Relaxed structures: Bi3Te4

In Bi3Te4, a fraction x of the Te atoms was replaced by S. Every composition used one cell of 14 atoms with 8 of these sites, and the atoms and the lattice relaxed.

Bi3Te4 (C2/m), relaxed in r2SCAN+D3(BJ) (VASP) (doubtful: the k-mesh, or the interpolation on it, may be too coarse):
{"group": "C2/m", "cell": {"a": 7.82, "b": 4.632, "c": 13.599, "beta": 101.76}, "sites": [["Bi", "2a", 0, 0, 0], ["Bi", "4i", 0.0735, 0.5, 0.7164], ["Te", "4i", 0.1325, 0, 0.4002], ["Te", "4i", 0.2108, 0.5, 0.1316]]}

Bi3Te4 (C2/m), relaxed in rev-vdW-DF2 (Quantum ESPRESSO) (doubtful: the k-mesh, or the interpolation on it, may be too coarse):
{"group": "C2/m", "cell": {"a": 7.928, "b": 4.625, "c": 13.463, "beta": 101.64}, "sites": [["Bi", "2a", 0, 0, 0], ["Bi", "4i", 0.0713, 0.5, 0.7134], ["Te", "4i", 0.1349, 0, 0.4057], ["Te", "4i", 0.211, 0.5, 0.1333]]}

Bi6Te7S (Cm), relaxed in rev-vdW-DF2 (Quantum ESPRESSO):
{"group": "Cm", "cell": {"a": 26.503, "b": 4.582, "c": 7.781, "beta": 94.94}, "sites": [["Bi", "2a", 0.0005, 0, 0.0025], ["Bi", "2a", 0.0031, 0.5, 0.4977], ["Bi", "2a", 0.1463, 0, 0.7298], ["Bi", "2a", 0.15, 0.5, 0.1996], ["Bi", "2a", 0.354, 0, 0.7855], ["Bi", "2a", 0.3557, 0.5, 0.2862], ["S", "2a", 0.1922, 0, 0.0616], ["Te", "2a", 0.0675, 0.5, 0.858], ["Te", "2a", 0.0712, 0, 0.3558], ["Te", "2a", 0.2048, 0.5, 0.5699], ["Te", "2a", 0.2937, 0.5, 0.9361], ["Te", "2a", 0.2944, 0, 0.4272], ["Te", "2a", 0.4331, 0, 0.1448], ["Te", "2a", 0.4337, 0.5, 0.6451]]}

Bi6Te3S5 (Cm), relaxed in rev-vdW-DF2 (Quantum ESPRESSO):
{"group": "Cm", "cell": {"a": 25.822, "b": 4.211, "c": 7.621, "beta": 96.12}, "sites": [["Bi", "2a", 0.0004, 0, 0.9939], ["Bi", "2a", 0.1338, 0.5, 0.2355], ["Bi", "2a", 0.1662, 0, 0.7411], ["Bi", "2a", 0.3652, 0.5, 0.2868], ["Bi", "2a", 0.3656, 0, 0.7854], ["Bi", "2a", 0.4949, 0, 0.4759], ["S", "2a", 0.0542, 0, 0.3393], ["S", "2a", 0.1872, 0, 0.115], ["S", "2a", 0.1948, 0.5, 0.5419], ["S", "2a", 0.4348, 0, 0.1443], ["S", "2a", 0.438, 0.5, 0.6391], ["Te", "2a", 0.0698, 0.5, 0.8332], ["Te", "2a", 0.297, 0.5, 0.9318], ["Te", "2a", 0.298, 0, 0.4368]]}

Bi3TeS3 (Cm), relaxed in r2SCAN+D3(BJ) (VASP):
{"group": "Cm", "cell": {"a": 7.645, "b": 4.08, "c": 12.661, "beta": 99.43}, "sites": [["Bi", "2a", 0.0692, 0.5, 0.726], ["Bi", "2a", 0.4271, 0, 0.2642], ["Bi", "2a", 0.4997, 0.5, 0.993], ["S", "2a", 0.2042, 0.5, 0.114], ["S", "2a", 0.29, 0, 0.8735], ["S", "2a", 0.372, 0.5, 0.6265], ["Te", "2a", 0.1378, 0, 0.4028]]}

Bi3TeS3 (Cm), relaxed in rev-vdW-DF2 (Quantum ESPRESSO):
{"group": "Cm", "cell": {"a": 7.589, "b": 4.171, "c": 12.585, "beta": 100.41}, "sites": [["Bi", "2a", 0.07, 0.5, 0.7238], ["Bi", "2a", 0.4262, 0, 0.267], ["Bi", "2a", 0.4994, 0.5, 0.9934], ["S", "2a", 0.2043, 0.5, 0.1157], ["S", "2a", 0.2902, 0, 0.8713], ["S", "2a", 0.3714, 0.5, 0.6209], ["Te", "2a", 0.1384, 0, 0.408]]}

Bi3S4 (C2/m), relaxed in r2SCAN+D3(BJ) (VASP) (doubtful: the k-mesh, or the interpolation on it, may be too coarse):
{"group": "C2/m", "cell": {"a": 7.532, "b": 3.972, "c": 12.321, "beta": 99.13}, "sites": [["Bi", "2a", 0, 0, 0], ["Bi", "4i", 0.0659, 0.5, 0.7156], ["S", "4i", 0.1336, 0, 0.3897], ["S", "4i", 0.2104, 0.5, 0.1272]]}
